Relaxed structures: Mg2CdZnTe4

One point defect at a time was put into Mg2CdZnTe4: Cd vacancy; Zn-on-Cd antisite; Li interstitial. The perfect cell has 32 atoms. Its lattice was held, and the atoms relaxed.

Mg2CdZnTe4 (P3m1), relaxed in PBE (VASP):
{"group": "P3m1", "cell": {"a": 4.556, "c": 14.996}, "sites": [["Cd", "1a", 0, 0, 0.2567], ["Mg", "1a", 0, 0, 0.7454], ["Mg", "1c", "2/3", "1/3", 0.9977], ["Te", "1a", 0, 0, 0.4477], ["Te", "1a", 0, 0, 0.9333], ["Te", "1c", "2/3", "1/3", 0.1856], ["Te", "1c", "2/3", "1/3", 0.6814], ["Zn", "1c", "2/3", "1/3", 0.5021]]}

A neutral Cd vacancy in Mg2CdZnTe4 (P3m1), 32-atom cell, spin-polarized, relaxed in PBE (VASP):
{"group": "P3m1", "cell": {"a": 9.112, "c": 14.996}, "sites": [["Cd", "3d", 0.5044, 0.0087, 0.2549], ["Mg", "1a", 0, 0, 0.7457], ["Mg", "1b", "1/3", "2/3", 0.9974], ["Mg", "3d", 0.0004, 0.5002, 0.7453], ["Mg", "3d", 0.3328, 0.1664, 0.0023], ["Te", "1a", 0, 0, 0.4347], ["Te", "1a", 0, 0, 0.9341], ["Te", "1b", "1/3", "2/3", 0.1865], ["Te", "1b", "1/3", "2/3", 0.6795], ["Te", "3d", 0.3087, 0.1544, 0.1908], ["Te", "3d", 0.333, 0.1665, 0.6808], ["Te", "3d", 0.5008, 0.0015, 0.9345], ["Te", "3d", 0.5008, 0.0015, 0.4465], ["Zn", "1b", "1/3", "2/3", 0.4981], ["Zn", "3d", 0.3198, 0.1599, 0.5005]]}

A neutral Zn-on-Cd antisite in Mg2CdZnTe4 (P3m1), 32-atom cell, relaxed in PBE (VASP):
{"group": "P3m1", "cell": {"a": 9.112, "c": 14.996}, "sites": [["Cd", "3d", 0.5, 0.0001, 0.2558], ["Mg", "1a", 0, 0, 0.7452], ["Mg", "1b", "1/3", "2/3", 0.9961], ["Mg", "3d", 0.331, 0.1655, 0.0012], ["Mg", "3d", 0.5007, 0.0015, 0.7455], ["Te", "1a", 0, 0, 0.4384], ["Te", "1a", 0, 0, 0.9333], ["Te", "1b", "1/3", "2/3", 0.1841], ["Te", "1b", "1/3", "2/3", 0.6825], ["Te", "3d", 0.0006, 0.5003, 0.4472], ["Te", "3d", 0.3187, 0.1594, 0.1905], ["Te", "3d", 0.3324, 0.1662, 0.6796], ["Te", "3d", 0.5013, 0.0026, 0.9346], ["Zn", "1a", 0, 0, 0.2566], ["Zn", "1b", "1/3", "2/3", 0.5026], ["Zn", "3d", 0.3313, 0.1657, 0.4994]]}

A neutral Li interstitial in Mg2CdZnTe4 (P3m1), 32-atom cell, relaxed in PBE (VASP):
{"group": "P3m1", "cell": {"a": 9.112, "c": 14.996}, "sites": [["Cd", "1c", "2/3", "1/3", 0.2494], ["Cd", "3d", 0.1677, 0.3354, 0.253], ["Li", "1b", "1/3", "2/3", 0.5711], ["Mg", "1a", 0, 0, 0.9981], ["Mg", "1c", "2/3", "1/3", 0.7392], ["Mg", "3d", 0.1643, 0.3287, 0.7458], ["Mg", "3d", 0.5006, 0.0013, 0.9941], ["Te", "1a", 0, 0, 0.1853], ["Te", "1a", 0, 0, 0.6786], ["Te", "1c", "2/3", "1/3", 0.4415], ["Te", "1c", "2/3", "1/3", 0.9264], ["Te", "3d", 0.0004, 0.5002, 0.1813], ["Te", "3d", 0.0054, 0.5027, 0.6769], ["Te", "3d", 0.1662, 0.3324, 0.9319], ["Te", "3d", 0.1679, 0.3359, 0.4451], ["Zn", "1a", 0, 0, 0.4972], ["Zn", "3d", 0.5035, 0.0069, 0.4922]]}
